Ca3AgAu2PSb2 (Pm)

Ca3AgAu2PSb2 was built from Ca3Ag3PAs2 (P-6; itself made from CaAgAs by substitution) by replacing As by Sb, then replacing 66.7% of the Ag by Au in an ordered pattern.

How was it computed?
Structure relaxed by PBEsol in a DFT program. Relaxed separately: the machine-learned potential PET-OMat-S.

Computing times, on virtual CPUs of a shared Intel Xeon (Granite Rapids) server
Method | k-points | One run
PBEsol | 5×5×8 | 2.4 min on 1 CPU
PET-OMat-S | n/a | under 1 s on 1 CPU
One run is the wall time to compute the 9-atom cell from scratch, at fixed geometry with those k-points, plus any analysis of its bands, orbitals and charges, which differs between methods.

The formation energy's elemental references include orthorhombic P.

Where are the atoms?
data_Ca3AgAu2PSb2
_symmetry_space_group_name_H-M 'Pm'
_symmetry_Int_Tables_number 6
_cell_length_a 7.258
_cell_length_b 4.319
_cell_length_c 7.273
_cell_angle_alpha 90
_cell_angle_beta 119.77
_cell_angle_gamma 90
loop_
_atom_site_label
_atom_site_fract_x
_atom_site_fract_y
_atom_site_fract_z
P1 0.0024 0 0.0026
Ca1 0.2369 0.5 0.3167
Ca2 0.6802 0.5 0.9155
Ca3 0.0832 0.5 0.7638
Sb1 0.663 0.5 0.3327
Sb2 0.3343 0 0.6625
Ag1 0.9148 0 0.3155
Au1 0.6999 0 0.6198
Au2 0.3853 0 0.071

What is known of its stability?
At 0 K, PET-OMat-S finds a vibration that is very soft or unstable.

What does the calculation predict?
Method | Formation energy (eV/atom) | Volume per atom (Å³) | Bulk modulus (GPa)
PBEsol | −0.788 | 21.99 | n/a
PET-OMat-S | −0.745 | 23.35 | 56

It has no band gap in PBEsol.